Relaxed structures: PtSeTe

In PtSeTe, one Pt atom in 8 (next to 6 Te) was replaced by Fe, Nb or Rh. All runs used one cell of 24 atoms, in which the atoms and the lattice relaxed.

PtSeTe (P-3m1), relaxed in PBE (VASP) (doubtful):
{"group": "P-3m1", "cell": {"a": 3.95, "c": 10.466}, "sites": [["Pt", "1a", 0, 0, 0], ["Pt", "1b", 0, 0, 0.5], ["Se", "2d", "1/3", "2/3", 0.6161], ["Te", "2d", "1/3", "2/3", 0.1364]]}

Fe substituting for Pt (next to 6 Te) in PtSeTe (P-3m1), 1 in 8, spin-polarized, relaxed in PBE (VASP):
{"group": "P-3m1", "cell": {"a": 7.822, "c": 10.567}, "sites": [["Fe", "1a", 0, 0, 0], ["Pt", "1b", 0, 0, 0.5], ["Pt", "3e", 0, 0.5, 0], ["Pt", "3f", 0, 0.5, 0.5], ["Se", "2d", "1/3", "2/3", 0.6157], ["Se", "6i", 0.1662, 0.3325, 0.3831], ["Te", "2d", "1/3", "2/3", 0.135], ["Te", "6i", 0.1588, 0.3176, 0.868]]}

Nb substituting for Pt (next to 6 Te) in PtSeTe (P-3m1), 1 in 8, relaxed in PBE (VASP):
24
Lattice="3.8149 -6.6076 0 3.7804 6.5877 0.0716 0.105 0.0606 13.0501" pbc="T T T"
Nb 7.381 0.333 0.088
Pt 1.845 3 0.127
Pt 5.758 3.144 0.088
Te 1.938 -1.105 1.406
Te 3.84 2 1.591
Te 5.802 -1.359 1.671
Te 3.727 -4.399 1.938
Se 3.805 -2.071 5.288
Se 1.901 1.217 5.282
Se 5.697 1.21 5.325
Se 3.796 4.52 5.315
Pt 5.695 -3.193 6.57
Pt 3.786 0.11 6.585
Pt 7.586 0.099 6.614
Pt 5.676 3.406 6.614
Se 3.788 -4.298 7.83
Se 1.872 -0.996 7.84
Se 5.679 -1.007 7.873
Se 3.76 2.308 7.868
Te 5.815 1.212 11.217
Te 2.145 0.935 11.485
Te 4.031 -2.294 11.565
Te 3.857 4.408 11.749
Pt 4.163 -0.067 13.029

Rh substituting for Pt (next to 6 Te) in PtSeTe (P-3m1), 1 in 8, relaxed in PBE (VASP):
{"group": "P-3m1", "cell": {"a": 7.878, "c": 10.47}, "sites": [["Pt", "1b", 0, 0, 0.5], ["Pt", "3e", 0, 0.5, 0], ["Pt", "3f", 0, 0.5, 0.5], ["Rh", "1a", 0, 0, 0], ["Se", "2d", "1/3", "2/3", 0.6159], ["Se", "6i", 0.1664, 0.3328, 0.3835], ["Te", "2d", "1/3", "2/3", 0.1346], ["Te", "6i", 0.164, 0.3279, 0.865]]}
